Relaxed structures: BTaO4

In BTaO4, one Ta atom in 6 was replaced by Mo or W. All runs used one cell of 36 atoms, in which the atoms and the lattice relaxed.

Mo substituting for Ta in BTaO4 (I41/amd), 1 in 6, spin-polarized, relaxed in PBEsol (VASP):
{"group": "I-4m2", "cell": {"a": 6.231, "c": 16.405}, "sites": [["B", "2a", 0, 0, 0], ["B", "2c", 0, 0.5, 0.25], ["B", "4e", 0, 0, 0.3339], ["B", "4f", 0, 0.5, 0.5836], ["Mo", "2b", 0, 0, 0.5], ["O", "8i", 0, 0.1761, 0.394], ["O", "8i", 0, 0.1778, 0.0588], ["O", "8i", 0, 0.1782, 0.7246], ["O", "8i", 0, 0.3214, 0.8577], ["O", "8i", 0, 0.3219, 0.191], ["O", "8i", 0, 0.3229, 0.5244], ["Ta", "2d", 0, 0.5, 0.75], ["Ta", "4e", 0, 0, 0.1666], ["Ta", "4f", 0, 0.5, 0.0819]]}

W substituting for Ta in BTaO4 (I41/amd), 1 in 6, spin-polarized, relaxed in PBEsol (VASP):
{"group": "I-4m2", "cell": {"a": 6.235, "c": 16.412}, "sites": [["B", "2a", 0, 0, 0], ["B", "2d", 0, 0.5, 0.75], ["B", "4e", 0, 0, 0.3334], ["B", "4f", 0, 0.5, 0.0835], ["O", "8i", 0, 0.1771, 0.2743], ["O", "8i", 0, 0.1781, 0.9411], ["O", "8i", 0, 0.1784, 0.6077], ["O", "8i", 0, 0.3218, 0.4747], ["O", "8i", 0, 0.3223, 0.8088], ["O", "8i", 0, 0.3239, 0.1438], ["Ta", "2b", 0, 0, 0.5], ["Ta", "4e", 0, 0, 0.1677], ["Ta", "4f", 0, 0.5, 0.5835], ["W", "2c", 0, 0.5, 0.25]]}
